Magnetic moments of BaIn2V4O12 (I-4)

The starting structure is that of SrTl2P4O12 (I-4), with P replaced by V, Sr replaced by Ba, and Tl replaced by In.

Method
VASP relaxed the atoms and the lattice in PBE+U, with PBE PAW potentials (O, V_pv, In_d, Ba_sv_GW), a 520 eV cutoff, Gaussian smearing of 0.05 eV, U = 3.25 eV on V d and 4×4×4 k-points along the computed cell's own vectors. r2SCAN was run once at that geometry, with no U, from the same starting spins. The spins are collinear and spin–orbit coupling is left out, so no moment has an orbital part. An atom's moment is the part within a sphere round it, so the atoms' moments needn't add up to the cell's.

Computing times, on virtual CPUs of a shared server
Method | k-points | Work | Runs | Total CPU time
PBE+U (VASP) | 4×4×4 | 1 cell of 19 atoms, relaxed | 6 | 4 h
r2SCAN (VASP) | 4×4×4 | 1 cell of 19 atoms, fixed geometry | 1 | 81 min
A total includes any relaxation, mostly from another method's geometry, and further runs for band edges, spin states, other properties or references, whose cells and meshes can differ.

A machine-learned potential finds that the relaxed structure, once disturbed, distorts and gains about 13 meV per atom or more. The PBE+U formation energy is against the pure elements, each relaxed by the same method but with no U on V. It includes the fitted corrections of Wang et al. (2021) that the Materials Project uses: −0.687 eV for each O and −1.700 eV for each V. In a test on known compounds, such values lay typically 0.05 eV per atom from measured enthalpies, and over 0.18 in one case of ten. It doesn't show whether the crystal is stable against other compounds.

Structure
The crystal is tetragonal (I-4). Its 19-atom cell in extended XYZ format, in Å:
19
Lattice="-4.0567 4.0567 5.4872 4.0567 -4.0567 5.4872 4.0567 4.0567 -5.4872" pbc="T T T"
O -0.381 2.269 3.41
O 4.438 1.788 -2.078
O 1.788 3.676 2.078
O 2.269 0.381 7.565
O 4.886 2.2 3.205
O 3.227 -2.2 3.205
O 1.856 0.83 2.282
O 6.257 -0.83 2.282
O 2.335 -2.215 6.386
O 1.722 6.272 0.899
O 2.215 2.335 4.589
O 1.842 1.722 -0.899
V 2.232 -1.414 7.868
V 1.825 5.47 2.381
V 1.414 2.232 3.106
V 2.643 1.825 -2.381
In 4.057 0 4.528
In 4.057 0 0.959
Ba 0 0 0

Spin moments in μB, in the same order of atoms:
PBE+U: 0.00 0.00 0.00 0.00 0.00 0.00 0.00 0.00 0.00 0.00 0.00 0.00 0.00 0.00 0.00 0.00 0.00 0.00 0.00
r2SCAN: 0.00 0.00 0.00 0.00 0.00 0.00 0.00 0.00 0.00 0.00 0.00 0.00 0.00 0.00 0.00 0.00 0.00 0.00 0.00

Results
Net spin moment of the 19-atom cell: PBE+U gives 0.00 μB, r2SCAN gives 0.00 μB
Formation energy: PBE+U gives −2.298 eV/atom
Volume: PBE+U gives 19.01 Å³ per atom

In PBE+U the state given has no atom with a moment of 0.1 μB or more, and a gap at the computed k-points. Its spins started with sizes of 3 μB on V. The crystal was first relaxed from a start with parallel spins, and two other patterns of signs were then tried at that geometry. Both ended with much the same moments as the first. An order that wasn't tried may lie lower. The relaxation kept the symmetry of the atoms and their starting spins. Any distortions of under 0.02 Å were then averaged out.